Relaxed structures: Si4C3Ge

In Si4C3Ge, one C atom in 12 (site 2 of 2) was replaced by N or P. All runs used one cell of 32 atoms, in which the atoms and the lattice relaxed.

N substituting for C (site 2 of 2) in Si4C3Ge (Pmm2), 1 in 12, relaxed in r2SCAN (VASP):
32
Lattice="-6.1731 -0.0124 -4.6092 6.1731 -0.0124 -4.6092 0 -6.9448 -4.6273" pbc="T T T"
Si 1.543 -3.654 -10.319
Si -1.556 -3.494 -10.297
Ge -2.977 -6.954 -9.3
Ge 6.064 -6.954 -9.3
C -3.087 -3.476 -9.178
C 0.002 -3.496 -9.22
C 3.084 -3.496 -9.22
Si -3.076 -4.994 -8.022
Si -0.007 -1.996 -8.034
Si 3.094 -1.996 -8.034
Si -0.003 -4.861 -7.921
Si 3.09 -4.861 -7.921
Si -3.125 -2.118 -7.874
C -4.63 -5.145 -6.931
C -1.569 -5.003 -6.885
C 4.656 -5.003 -6.885
C 1.543 -4.774 -6.864
N -4.63 -2.368 -6.933
C -1.529 -1.965 -6.886
C 4.615 -1.965 -6.886
C 1.543 -1.872 -6.931
Si 1.543 -6.612 -6.358
Si 1.543 -0.041 -6.333
Si -1.235 -0.025 -6.231
Si -1.531 -3.481 -5.688
Si 1.543 -3.357 -5.67
C 0.001 -3.463 -4.569
Ge 0.251 -0.027 -4.262
Ge 2.835 -0.027 -4.262
Si -0.011 -4.981 -3.412
Si 0.039 -2.106 -3.265
Si -1.851 -0.013 -1.621

N substituting for C (site 2 of 2) in Si4C3Ge (Pmm2), 1 in 12, relaxed in PBEsol (VASP):
32
Lattice="-6.1588 -0.0097 -4.602 6.1588 -0.0097 -4.602 0 -6.9455 -4.6162" pbc="T T T"
Si 1.54 -3.646 -10.295
Si -1.553 -3.489 -10.276
C -3.081 -3.471 -9.158
C 0.002 -3.491 -9.201
C 3.077 -3.491 -9.201
Si -3.071 -4.981 -8.002
Si -0.007 -2.002 -8.011
Si 3.087 -2.002 -8.011
Si -0.003 -4.86 -7.907
Si 3.082 -4.86 -7.907
Si -3.116 -2.108 -7.861
C -4.619 -5.134 -6.907
C -1.563 -5.003 -6.864
C 4.642 -5.003 -6.864
N -4.619 -2.337 -6.905
C -1.528 -1.959 -6.863
C 4.607 -1.959 -6.863
C 1.54 -1.877 -6.907
C 1.54 -4.79 -6.844
Si 1.54 -6.651 -6.374
Si -1.259 -0.018 -6.259
Si 1.54 -0.037 -6.333
Si -1.527 -3.479 -5.674
Si 1.54 -3.361 -5.656
C 0.001 -3.461 -4.556
Ge -2.975 -0.01 -4.648
Ge 6.055 -0.01 -4.648
Ge 0.218 -0.022 -4.283
Ge 2.862 -0.022 -4.283
Si -0.009 -4.972 -3.4
Si 0.036 -2.099 -3.259
Si -1.82 -0.008 -1.657

P substituting for C (site 2 of 2) in Si4C3Ge (Pmm2), 1 in 12, relaxed in r2SCAN (VASP):
32
Lattice="-6.3726 0.0027 -4.6647 6.3726 0.0027 -4.6647 0 -6.869 -4.6609" pbc="T T T"
Ge -0.112 -6.862 -13.904
Si -1.577 -6.86 -11.037
Si -1.585 -3.457 -10.423
Si 1.593 -3.651 -10.281
Ge -0.046 -6.844 -9.272
Ge 3.233 -6.844 -9.272
C -3.171 -3.458 -9.325
C -0.01 -3.473 -9.269
C 3.196 -3.473 -9.269
Ge -3.075 -6.864 -9.239
Si -2.976 -1.989 -8.182
Si 0.031 -1.994 -8.059
Si 3.155 -1.994 -8.059
Si -3.17 -4.885 -8.045
Si -0.029 -4.889 -8.017
Si 3.216 -4.889 -8.017
C -4.779 -5.031 -6.977
C -1.606 -4.94 -6.964
C 1.593 -4.879 -6.968
C 4.792 -4.94 -6.964
C -1.531 -1.942 -6.975
C 1.593 -1.879 -6.976
C 4.718 -1.942 -6.975
P -4.779 -1.805 -6.908
Si -1.609 -6.863 -6.372
Si 1.593 -0.032 -6.263
Si 1.593 -6.555 -6.085
Si -1.602 -3.459 -5.759
Si 1.593 -3.383 -5.744
C -0.015 -3.461 -4.66
Si -0.21 -1.992 -3.517
Si -0.016 -4.888 -3.38

P substituting for C (site 2 of 2) in Si4C3Ge (Pmm2), 1 in 12, relaxed in PBEsol (VASP):
32
Lattice="-6.2824 0.0018 -4.6624 6.2824 0.0018 -4.6624 0 -6.9223 -4.6599" pbc="T T T"
Si -1.562 -3.484 -10.411
Si 1.571 -3.702 -10.278
C -3.133 -3.482 -9.316
C -0.01 -3.509 -9.261
C 3.151 -3.509 -9.261
Ge -2.948 -6.919 -9.227
Ge -0.045 -6.896 -9.235
Ge 3.186 -6.896 -9.235
Ge 6.089 -6.919 -9.227
Si -2.936 -2.018 -8.168
Si 0.026 -2.024 -8.066
Si 3.115 -2.024 -8.066
Si -3.122 -4.91 -8.05
Si -0.032 -4.914 -8
Si 3.173 -4.914 -8
C -4.712 -5.078 -6.978
C -1.505 -1.981 -6.954
C 4.646 -1.981 -6.954
C 1.571 -1.895 -6.973
C -1.591 -4.96 -6.943
C 4.732 -4.96 -6.943
C 1.571 -4.907 -6.946
P -4.712 -1.815 -6.864
Si -1.506 0.003 -6.48
Si 1.571 -0.036 -6.321
Si 1.571 -6.592 -6.068
Si -1.58 -3.486 -5.749
Si 1.571 -3.399 -5.739
C -0.008 -3.483 -4.654
Si -0.205 -2.02 -3.506
Si -0.019 -4.912 -3.387
Si -1.635 0.001 -1.818
